Relaxed structures: YCuMnGe2

One point defect at a time was put into YCuMnGe2: Mn vacancy; Ge-on-Cu antisite. The perfect cell has 25 atoms. Its lattice was held, and the atoms relaxed.

A neutral Mn vacancy in YCuMnGe2 (I-4m2), 25-atom cell, spin-polarized, relaxed in r2SCAN:
{"group": "I-4", "cell": {"a": 9.063, "c": 10.621}, "sites": [["Cu", "2c", 0, 0.5, 0.25], ["Cu", "8g", 0.1026, 0.1961, 0.7503], ["Ge", "4e", 0, 0, 0.1175], ["Ge", "8g", 0.0934, 0.688, 0.6265], ["Ge", "8g", 0.0989, 0.6998, 0.3884], ["Mn", "8g", 0.1023, 0.2019, 0.2517], ["Y", "2b", 0, 0, 0.5], ["Y", "8g", 0.1004, 0.6989, 0.9969]]}

A neutral Mn vacancy in YCuMnGe2 (I-4m2), 25-atom cell, spin-polarized, relaxed in PBEsol:
{"group": "I-4", "cell": {"a": 8.928, "c": 10.439}, "sites": [["Cu", "2c", 0, 0.5, 0.25], ["Cu", "8g", 0.1043, 0.1948, 0.7502], ["Ge", "4e", 0, 0, 0.1197], ["Ge", "8g", 0.0933, 0.689, 0.6296], ["Ge", "8g", 0.0982, 0.699, 0.3863], ["Mn", "8g", 0.102, 0.2021, 0.2511], ["Y", "2b", 0, 0, 0.5], ["Y", "8g", 0.1011, 0.7001, 0.9986]]}

A neutral Ge-on-Cu antisite in YCuMnGe2 (I-4m2), 25-atom cell, spin-polarized, relaxed in r2SCAN:
{"group": "I-4", "cell": {"a": 9.063, "c": 10.621}, "sites": [["Cu", "8g", 0.0997, 0.698, 0.5013], ["Ge", "2a", 0, 0, 0], ["Ge", "4f", 0, 0.5, 0.6313], ["Ge", "8g", 0.1007, 0.2025, 0.3741], ["Ge", "8g", 0.105, 0.2107, 0.1425], ["Mn", "2b", 0, 0, 0.5], ["Mn", "8g", 0.0951, 0.7096, 0.9974], ["Y", "2c", 0, 0.5, 0.25], ["Y", "8g", 0.0972, 0.2005, 0.7478]]}

A neutral Ge-on-Cu antisite in YCuMnGe2 (I-4m2), 25-atom cell, spin-polarized, relaxed in PBEsol:
{"group": "I-4", "cell": {"a": 8.928, "c": 10.439}, "sites": [["Cu", "8g", 0.1014, 0.6966, 0.501], ["Ge", "2a", 0, 0, 0], ["Ge", "4f", 0, 0.5, 0.6298], ["Ge", "8g", 0.1011, 0.2039, 0.3777], ["Ge", "8g", 0.1042, 0.2104, 0.1431], ["Mn", "2b", 0, 0, 0.5], ["Mn", "8g", 0.0939, 0.7128, 0.9973], ["Y", "2c", 0, 0.5, 0.25], ["Y", "8g", 0.0978, 0.2005, 0.746]]}
